Computed properties of PbHgZnTe3 (P3m1)

PbHgZnTe3 was derived from CdHgZnTe3 (P3m1; itself made from CdTe by substitution) by replacing Cd by Pb.

Quantum ESPRESSO relaxed the cell in PBE, with GBRV 1.5 ultrasoft PBE pseudopotentials, cutoffs of 60 Ry for the orbitals and 480 Ry for the density, and Gaussian smearing of 0.02 eV. That geometry also served for the hybrid HSE06 (VASP) and r2SCAN (VASP). A copy was also relaxed with the machine-learned potential PET-OMAD-S.

Computing times, on virtual CPUs of a shared server
Method | k-points | One run
PBE (Quantum ESPRESSO) | 7×7×3 | 90 s on 6 CPUs
r2SCAN (VASP) | 7×7×3 | not given
HSE06 (VASP) | 4×4×2 | not given
PET-OMAD-S | n/a | under 1 s on 1 CPU
One run is the wall time to compute the 6-atom cell from scratch, at fixed geometry with those k-points, plus any analysis of its bands, orbitals and charges, which differs between methods.

A machine-learned potential finds that this structure, once disturbed, distorts and gains at least 61 meV per atom. Spin-orbit coupling is left out of the properties listed below, though the crystal holds Hg, Pb and Te.

The crystal is trigonal (P3m1). Its primitive cell in fractional coordinates:
a, b, c = 4.571, 4.571, 12.461 Å; α, β, γ = 90°, 90°, 120°
Zn 0 0 0.0155
Pb 0.6667 0.3333 0.6667
Te 0 0 0.7946
Te 0.6667 0.3333 0.393
Te 0.3333 0.6667 0.0726
Hg 0.3333 0.6667 0.3076

Zn has 4 Te at 2.73 to 2.75 Å; Hg has 4 Te at 2.85 to 2.93 Å.

Band gap (eV): PBE gives 0.51, HSE06 gives 1.09, r2SCAN gives 0.77
Formation energy (eV/atom): PBE gives −0.240, PET-OMAD-S gives −0.185
Volume per atom (Å³): PBE gives 37.57, PET-OMAD-S gives 35.29

In PBE the valence edge is mainly Te p.

At 0 K, PET-OMAD-S finds a vibration that is very soft or unstable.